Relaxed structures: TiMo

One point defect at a time was put into TiMo: Ti vacancy; Mo vacancy; Ti-on-Mo antisite. The perfect cell has 32 atoms. Its lattice was held, and the atoms relaxed.

A neutral Ti vacancy in TiMo (Cmmm), 32-atom cell, relaxed in r2SCAN:
{"group": "Immm", "cell": {"a": 8.532, "b": 9.327, "c": 12.716}, "sites": [["Mo", "8k", 0.25, 0.25, 0.25], ["Mo", "8m", 0.2444, 0, 0.1201], ["Mo", "8m", 0.2478, 0.5, 0.1265], ["Mo", "8n", 0.2465, 0.2472, 0.5], ["Ti", "2b", 0, 0.5, 0.5], ["Ti", "2c", 0, 0, 0.5], ["Ti", "2d", 0, 0.5, 0], ["Ti", "4i", 0, 0, 0.2567], ["Ti", "4j", 0, 0.5, 0.2447], ["Ti", "8l", 0, 0.2361, 0.1194], ["Ti", "8l", 0, 0.2562, 0.3735]]}

A neutral Ti vacancy in TiMo (Cmmm), 32-atom cell, relaxed in PBEsol:
{"group": "Immm", "cell": {"a": 8.498, "b": 9.254, "c": 12.529}, "sites": [["Mo", "8k", 0.25, 0.25, 0.25], ["Mo", "8m", 0.2448, 0, 0.1206], ["Mo", "8m", 0.2477, 0.5, 0.1266], ["Mo", "8n", 0.2465, 0.2473, 0.5], ["Ti", "2b", 0, 0.5, 0.5], ["Ti", "2c", 0, 0, 0.5], ["Ti", "2d", 0, 0.5, 0], ["Ti", "4i", 0, 0, 0.2558], ["Ti", "4j", 0, 0.5, 0.2457], ["Ti", "8l", 0, 0.2376, 0.12], ["Ti", "8l", 0, 0.2552, 0.3736]]}

A neutral Mo vacancy in TiMo (Cmmm), 32-atom cell, relaxed in r2SCAN:
{"group": "Immm", "cell": {"a": 8.532, "b": 9.327, "c": 12.716}, "sites": [["Mo", "2a", 0, 0, 0], ["Mo", "2b", 0, 0.5, 0.5], ["Mo", "2d", 0, 0.5, 0], ["Mo", "4i", 0, 0, 0.2473], ["Mo", "4j", 0, 0.5, 0.2462], ["Mo", "8l", 0, 0.2527, 0.3755], ["Mo", "8l", 0, 0.2562, 0.1247], ["Ti", "8k", 0.25, 0.25, 0.25], ["Ti", "8m", 0.2315, 0, 0.3782], ["Ti", "8m", 0.2499, 0, 0.1271], ["Ti", "8n", 0.2458, 0.2456, 0]]}

A neutral Mo vacancy in TiMo (Cmmm), 32-atom cell, relaxed in PBEsol:
{"group": "Immm", "cell": {"a": 8.498, "b": 9.254, "c": 12.529}, "sites": [["Mo", "2a", 0, 0, 0], ["Mo", "2b", 0, 0.5, 0.5], ["Mo", "2d", 0, 0.5, 0], ["Mo", "4i", 0, 0, 0.2483], ["Mo", "4j", 0, 0.5, 0.2467], ["Mo", "8l", 0, 0.251, 0.3756], ["Mo", "8l", 0, 0.2544, 0.1248], ["Ti", "8k", 0.25, 0.25, 0.25], ["Ti", "8m", 0.2344, 0, 0.379], ["Ti", "8m", 0.2491, 0.5, 0.3724], ["Ti", "8n", 0.2465, 0.245, 0]]}

A neutral Ti-on-Mo antisite in TiMo (Cmmm), 32-atom cell, relaxed in r2SCAN:
{"group": "Immm", "cell": {"a": 8.532, "b": 9.327, "c": 12.716}, "sites": [["Mo", "2a", 0, 0, 0], ["Mo", "2b", 0, 0.5, 0.5], ["Mo", "2d", 0, 0.5, 0], ["Mo", "4i", 0, 0, 0.2535], ["Mo", "4j", 0, 0.5, 0.2513], ["Mo", "8l", 0, 0.2456, 0.1251], ["Mo", "8l", 0, 0.2477, 0.3744], ["Ti", "2c", 0, 0, 0.5], ["Ti", "8k", 0.25, 0.25, 0.25], ["Ti", "8m", 0.2385, 0.5, 0.1285], ["Ti", "8m", 0.2476, 0.5, 0.376], ["Ti", "8n", 0.2476, 0.2465, 0.5]]}

A neutral Ti-on-Mo antisite in TiMo (Cmmm), 32-atom cell, relaxed in PBEsol:
{"group": "Immm", "cell": {"a": 8.498, "b": 9.254, "c": 12.529}, "sites": [["Mo", "2a", 0, 0, 0], ["Mo", "2b", 0, 0.5, 0.5], ["Mo", "2d", 0, 0.5, 0], ["Mo", "4i", 0, 0, 0.2534], ["Mo", "4j", 0, 0.5, 0.251], ["Mo", "8l", 0, 0.2457, 0.125], ["Mo", "8l", 0, 0.2481, 0.3745], ["Ti", "2c", 0, 0, 0.5], ["Ti", "8k", 0.25, 0.25, 0.25], ["Ti", "8m", 0.2399, 0.5, 0.1284], ["Ti", "8m", 0.2478, 0.5, 0.376], ["Ti", "8n", 0.2482, 0.247, 0.5]]}
